Relaxed structures: Pd20Te7

In Pd20Te7, one Pd atom in 20 (site 3 of 4) was replaced by Zn, Au or Bi. All runs used one cell of 27 atoms, in which the atoms and the lattice relaxed.

Zn substituting for Pd (site 3 of 4) in Pd20Te7 (R-3), 1 in 20, relaxed in r2SCAN:
27
Lattice="5.911 3.4509 3.7002 -5.9762 3.538 3.7218 0.0456 -7.038 3.7553" pbc="T T T"
Pd -1.736 -0.345 1.993
Pd 0.704 1.798 1.988
Pd 1.22 -1.503 2.125
Te 2.564 0.417 3.458
Te -1.492 1.998 3.494
Te -0.961 -2.377 3.582
Te -5.87 3.457 3.702
Pd -1.8 -4.81 4.397
Pd 0.037 -0.006 4.426
Pd -3.17 3.85 4.41
Pd 5.012 0.563 4.55
Pd 1.426 2.425 4.936
Pd 1.423 -2.462 4.964
Pd -2.758 0.061 5.135
Zn 4.323 -1.798 5.379
Pd -0.709 5.093 5.5
Pd 2.559 -0.006 6.14
Pd -1.325 2.347 6.135
Pd -1.251 -2.452 6.199
Pd -5.252 -0.852 6.592
Pd 1.905 4.77 6.619
Pd 3.307 -3.829 6.669
Pd -0.196 0.038 7.209
Te 1.491 -2.071 7.629
Te 1.036 2.396 7.553
Te -2.695 -0.615 7.669
Pd 1.905 0.311 9.098

Zn substituting for Pd (site 3 of 4) in Pd20Te7 (R-3), 1 in 20, relaxed in PBEsol:
27
Lattice="5.8244 3.4194 3.6528 -5.8997 3.5128 3.6852 0.0456 -6.9784 3.7103" pbc="T T T"
Pd -1.764 -0.33 2.012
Pd 0.701 1.828 1.952
Pd 1.292 -1.55 2.128
Te 2.534 0.454 3.4
Te -0.949 -2.351 3.531
Te -1.457 1.983 3.475
Te -5.817 3.432 3.662
Pd -1.766 -4.774 4.331
Pd 0.073 -0.021 4.346
Pd -3.156 3.801 4.335
Pd 4.966 0.622 4.471
Pd 1.46 -2.41 4.918
Pd 1.272 2.462 4.863
Pd -2.672 -0.04 5.046
Zn 4.219 -1.758 5.278
Pd -0.736 4.994 5.403
Pd -1.194 -2.462 6.129
Pd 2.517 0.1 6.07
Pd -1.416 2.283 6.128
Pd -5.173 -0.842 6.52
Pd 3.26 -3.83 6.634
Pd 1.836 4.74 6.587
Pd -0.189 0.017 7.109
Te 1.477 -2.03 7.548
Te 1.004 2.365 7.467
Te -2.666 -0.626 7.595
Pd 1.911 0.32 8.981

Zn substituting for Pd (site 3 of 4) in Pd20Te7 (R-3), 1 in 20, relaxed in HSE06:
27
Lattice="5.9239 3.4374 3.6995 -5.9436 3.4909 3.6792 0.0392 -6.9872 3.7431" pbc="T T T"
Pd -1.747 -0.365 2.007
Pd 0.683 1.769 2.002
Pd 1.212 -1.464 2.108
Te 2.555 0.436 3.469
Te -1.506 1.964 3.496
Te -0.924 -2.377 3.57
Te -5.849 3.418 3.664
Pd -1.777 -4.801 4.357
Pd 0.047 -0.013 4.4
Pd -3.138 3.842 4.391
Pd 5.012 0.588 4.532
Pd 1.492 -2.412 4.948
Pd 1.337 2.45 4.888
Pd -2.739 -0.031 5.057
Zn 4.347 -1.795 5.361
Pd -0.639 5.03 5.443
Pd 2.603 0.068 6.133
Pd -1.384 2.283 6.135
Pd -1.174 -2.483 6.181
Pd -5.183 -0.84 6.546
Pd 3.299 -3.862 6.64
Pd 1.936 4.739 6.59
Pd -0.149 0.028 7.185
Te 1.031 2.389 7.497
Te 1.568 -2.03 7.589
Te -2.641 -0.632 7.587
Pd 1.941 0.322 9.067

Au substituting for Pd (site 3 of 4) in Pd20Te7 (R-3), 1 in 20, relaxed in r2SCAN:
27
Lattice="5.9145 3.4843 3.6753 -5.9728 3.4957 3.7561 -0.018 -7.0466 3.7767" pbc="T T T"
Pd 0.674 1.798 1.987
Pd 1.268 -1.503 2.144
Pd -1.802 -0.338 2.061
Te 2.554 0.45 3.482
Te -1.526 1.999 3.516
Te -0.967 -2.405 3.586
Te -5.899 3.382 3.786
Pd 0.044 -0.016 4.36
Pd -3.195 3.868 4.435
Pd -1.853 -4.828 4.45
Pd 5.05 0.74 4.451
Pd 1.365 -2.476 5.04
Pd 1.308 2.481 4.951
Pd -2.723 -0.008 5.147
Au 4.33 -1.857 5.305
Pd -0.685 5.069 5.418
Pd -1.373 2.356 6.149
Pd -1.337 -2.507 6.195
Pd 2.522 0.125 6.177
Pd 3.205 -3.997 6.749
Pd -5.187 -0.84 6.654
Pd 1.852 4.769 6.7
Pd -0.199 -0.025 7.105
Te 1.012 2.359 7.573
Te 1.497 -2.06 7.66
Te -2.707 -0.627 7.702
Pd 1.798 0.272 9.148

Au substituting for Pd (site 3 of 4) in Pd20Te7 (R-3), 1 in 20, relaxed in PBEsol:
27
Lattice="5.85 3.4558 3.6385 -5.9016 3.4567 3.7186 -0.024 -6.9716 3.7323" pbc="T T T"
Pd 0.687 1.838 1.986
Pd 1.303 -1.54 2.138
Pd -1.843 -0.341 2.07
Te 2.529 0.449 3.43
Te -0.964 -2.376 3.539
Te -1.507 1.978 3.48
Te -5.848 3.373 3.746
Pd 0.059 -0.016 4.285
Pd -1.817 -4.79 4.388
Pd 4.998 0.774 4.391
Pd -3.186 3.82 4.367
Pd 1.219 2.488 4.892
Pd 1.384 -2.414 4.982
Pd -2.666 -0.083 5.073
Au 4.286 -1.815 5.239
Pd -0.7 4.979 5.339
Pd -1.278 -2.504 6.138
Pd 2.501 0.179 6.1
Pd -1.419 2.307 6.102
Pd -5.12 -0.857 6.607
Pd 3.177 -3.943 6.707
Pd 1.8 4.739 6.662
Pd -0.189 -0.024 7.018
Te 0.995 2.338 7.502
Te 1.479 -2.023 7.585
Te -2.668 -0.616 7.637
Pd 1.827 0.284 9.026

Au substituting for Pd (site 3 of 4) in Pd20Te7 (R-3), 1 in 20, relaxed in HSE06:
27
Lattice="5.9288 3.4619 3.6888 -5.9464 3.4572 3.7194 -0.0116 -6.9777 3.7579" pbc="T T T"
Pd -1.803 -0.364 2.046
Pd 0.652 1.768 2.001
Pd 1.247 -1.459 2.108
Te 2.552 0.437 3.499
Te -1.547 1.976 3.508
Te -0.937 -2.397 3.577
Te -5.876 3.36 3.759
Pd 0.04 -0.009 4.323
Pd -3.156 3.886 4.426
Pd -1.856 -4.789 4.451
Pd 5.041 0.718 4.456
Pd 1.277 2.472 4.935
Pd 1.421 -2.411 5.023
Pd -2.715 -0.076 5.074
Au 4.414 -1.881 5.346
Pd -1.399 2.312 6.12
Pd -1.26 -2.495 6.183
Pd 2.594 0.158 6.167
Pd -5.123 -0.811 6.631
Pd 3.19 -4 6.71
Pd 1.891 4.738 6.666
Pd -0.13 -0.019 7.063
Te 1.003 2.366 7.544
Te 1.556 -2.026 7.628
Te -2.644 -0.592 7.631
Pd 1.826 0.304 9.127
Pd -0.639 -1.93 9.158

Bi substituting for Pd (site 3 of 4) in Pd20Te7 (R-3), 1 in 20, relaxed in r2SCAN:
27
Lattice="6.061 3.7812 3.6269 -5.9458 3.4377 3.7652 -0.251 -7.2498 3.7189" pbc="T T T"
Pd -1.73 -0.311 2.167
Te 2.551 0.712 3.366
Te -1.431 1.91 3.597
Te -1.094 -2.501 3.683
Te -5.826 3.078 3.942
Pd 0.21 -0.165 4.293
Pd -3.169 3.782 4.322
Pd 5.028 1.024 4.481
Pd 1.059 2.713 4.634
Pd -2.296 -4.759 4.655
Pd 1.448 -2.668 4.911
Pd -2.619 -0.106 5.016
Bi 4.309 -1.706 5.333
Pd 0.351 -5.384 5.394
Pd -0.605 5.258 5.439
Pd -4.437 1.864 5.919
Pd 2.364 0.385 6.127
Pd -1.343 2.532 6.227
Pd -1.033 -2.854 6.39
Pd -5.245 -0.805 6.428
Pd 2.007 4.962 6.527
Pd 3.174 -3.925 6.889
Pd -0.445 -0.02 6.96
Te 1.176 2.575 7.368
Te 1.381 -1.953 7.512
Te -2.827 -0.989 7.526
Pd 1.332 0.386 9.102

Bi substituting for Pd (site 3 of 4) in Pd20Te7 (R-3), 1 in 20, relaxed in PBEsol:
27
Lattice="5.8807 3.6373 3.5832 -5.8753 3.4641 3.7338 -0.1483 -7.1883 3.7383" pbc="T T T"
Pd -1.808 -0.33 2.096
Pd 1.388 -1.592 2.174
Te 2.525 0.563 3.372
Te -1.398 1.944 3.513
Te -1.076 -2.436 3.577
Te -5.772 3.235 3.855
Pd 0.129 -0.098 4.293
Pd 5.038 0.925 4.35
Pd -3.126 3.733 4.357
Pd -2.056 -4.859 4.553
Pd 1.133 2.62 4.721
Pd 1.327 -2.58 4.925
Pd -2.599 -0.056 5.065
Bi 4.179 -1.762 5.255
Pd -0.66 5.091 5.323
Pd 0.548 -5.29 5.543
Pd 2.325 0.297 6.117
Pd -1.277 -2.694 6.202
Pd -1.325 2.402 6.151
Pd -5.195 -0.829 6.475
Pd 1.881 4.891 6.548
Pd 3.111 -4.032 6.724
Pd -0.387 -0.075 7.01
Te 1.147 2.469 7.379
Te 1.367 -2.04 7.523
Te -2.821 -0.951 7.578
Pd 1.543 0.323 9.042

Bi substituting for Pd (site 3 of 4) in Pd20Te7 (R-3), 1 in 20, relaxed in HSE06:
27
Lattice="5.9771 3.6551 3.6786 -5.9252 3.4731 3.7655 -0.1384 -7.1426 3.7295" pbc="T T T"
Pd 0.631 1.761 1.84
Pd 1.389 -1.528 2.157
Pd -1.713 -0.357 2.183
Te 2.566 0.621 3.432
Te -1.471 1.905 3.595
Te -0.972 -2.471 3.663
Te -5.807 3.196 3.888
Pd 0.201 -0.107 4.357
Pd -3.155 3.794 4.353
Pd 5.083 0.925 4.459
Pd -2.104 -4.767 4.617
Pd 1.003 2.679 4.705
Pd 1.47 -2.647 4.98
Pd -2.634 -0.082 5.031
Bi 4.27 -1.73 5.388
Pd 2.468 0.445 6.187
Pd -1.401 2.491 6.215
Pd -1.044 -2.727 6.36
Pd -5.168 -0.79 6.487
Pd 1.939 4.874 6.56
Pd 3.192 -3.938 6.939
Pd -0.341 0.039 7.033
Te 1.102 2.538 7.425
Te -2.755 -0.881 7.532
Te 1.426 -1.923 7.563
Pd 1.502 0.382 9.135
Pd -0.8 -1.889 9.174

Bi substituting for Pd (site 3 of 4) in Pd20Te7 (R-3), 1 in 20, relaxed in HSEsol:
27
Lattice="5.9068 3.6151 3.6261 -5.8612 3.4383 3.7176 -0.1361 -7.0793 3.6909" pbc="T T T"
Pd 1.379 -1.526 2.133
Pd -1.725 -0.353 2.141
Te 2.54 0.601 3.386
Te -1.447 1.887 3.543
Te -0.979 -2.44 3.615
Te -5.75 3.177 3.843
Pd 0.19 -0.103 4.294
Pd -3.119 3.746 4.305
Pd 5.024 0.916 4.405
Pd -2.075 -4.735 4.568
Pd 1.002 2.645 4.648
Pd 1.444 -2.597 4.91
Pd -2.602 -0.082 4.977
Bi 4.224 -1.72 5.313
Pd 0.505 -5.312 5.498
Pd 2.429 0.427 6.114
Pd -1.378 2.451 6.14
Pd -1.041 -2.707 6.282
Pd -5.115 -0.787 6.413
Pd 1.908 4.83 6.485
Pd 3.14 -3.919 6.822
Pd -0.339 0.019 6.949
Te 1.101 2.503 7.334
Te 1.408 -1.92 7.476
Te -2.734 -0.883 7.459
Pd 1.496 0.369 9.023
Pd -0.794 -1.901 9.065
